Crystal record: KCr4Mn3O12 (Im-3)

The starting structure is that of NaV4Mn3O12 (R-3), with Na replaced by K, and V replaced by Cr.

Method
VASP relaxed the atoms and the lattice in PBE+U, with PBE PAW potentials (O, K_sv, Cr_pv, Mn_pv), a 520 eV cutoff, Gaussian smearing of 0.05 eV, U = 3.7 eV on Cr d, U = 3.9 eV on Mn d and 4×4×4 k-points along the computed cell's own vectors. r2SCAN was run once at that geometry, with no U, from the same starting spins. Its potential for Cr has the 3p shell in the core. The spins are collinear and spin–orbit coupling is left out, so no moment has an orbital part. An atom's moment is the part within a sphere round it, so the atoms' moments needn't add up to the cell's. In a test, such moments on V to Ni lay typically 0.2 to 0.4 μB from measured ordered moments. In a test, a search of spin orders like the one below ended with antiparallel spins for three in four known antiferromagnets, and with parallel ones for seven in eight ferromagnets.

Computing times, on virtual CPUs of a shared Intel Xeon server
Method | k-points | Work | Runs | Total CPU time
PBE+U (VASP) | 4×4×4 | 1 cell of 20 atoms, relaxed | 5 | 87 min
r2SCAN (VASP) | 4×4×4 | 1 cell of 20 atoms, fixed geometry | 1 | 13 min
A total includes any relaxation, mostly from another method's geometry, and further runs for band edges, spin states, other properties or references, whose cells and meshes can differ.

In a metal, r2SCAN tends to overstate moments. The PBE+U formation energy is against the pure elements, each relaxed by the same method but with no U on Cr or Mn. It includes the fitted corrections of Wang et al. (2021) that the Materials Project uses: −0.687 eV for each O, −1.999 eV for each Cr and −1.668 eV for each Mn. In a test on known compounds, such values lay typically 0.05 eV per atom from measured enthalpies, and over 0.18 in one case of ten. It doesn't show whether the crystal is stable against other compounds.

Structure
The crystal is cubic, Im-3 (No. 204), with a = 7.474 Å. These and the sites are of the conventional cell, and the computed one has 20 atoms.

Element | Site | Position | Spin moment in PBE+U (μB) | Spin moment in r2SCAN (μB)
O | 24g | 0, 0.3159, 0.1832 | −0.12 | −0.04
K | 2a | 0, 0, 0 | 0.00 | 0.00
Cr | 8c | 1/4, 1/4, 1/4 | 2.75 | 2.60
Mn | 6b | 0, 0, 1/2 | 3.94 | 3.82

Results
Net spin moment of the 20-atom cell: PBE+U gives 22.00 μB, r2SCAN gives 21.99 μB
Formation energy: PBE+U gives −2.094 eV/atom
Volume: PBE+U gives 10.44 Å³ per atom

In PBE+U the state given has parallel spins, and no gap or one of under 0.1 eV. Its spins started with sizes of 4 μB on Cr and 5 μB on Mn. The crystal was first relaxed from a start with parallel spins, and two other patterns of signs were then tried at that geometry. The first state is the one given. The nearest other had antiparallel spins that don't cancel, with a net moment of 2.00 μB for this cell, and lay 52 meV per atom of Cr or Mn above it. An order that wasn't tried may lie lower. The relaxation kept the symmetry of the atoms and their starting spins. Any distortions of under 0.02 Å were then averaged out. The crystal started in the space group R-3 and ended in Im-3.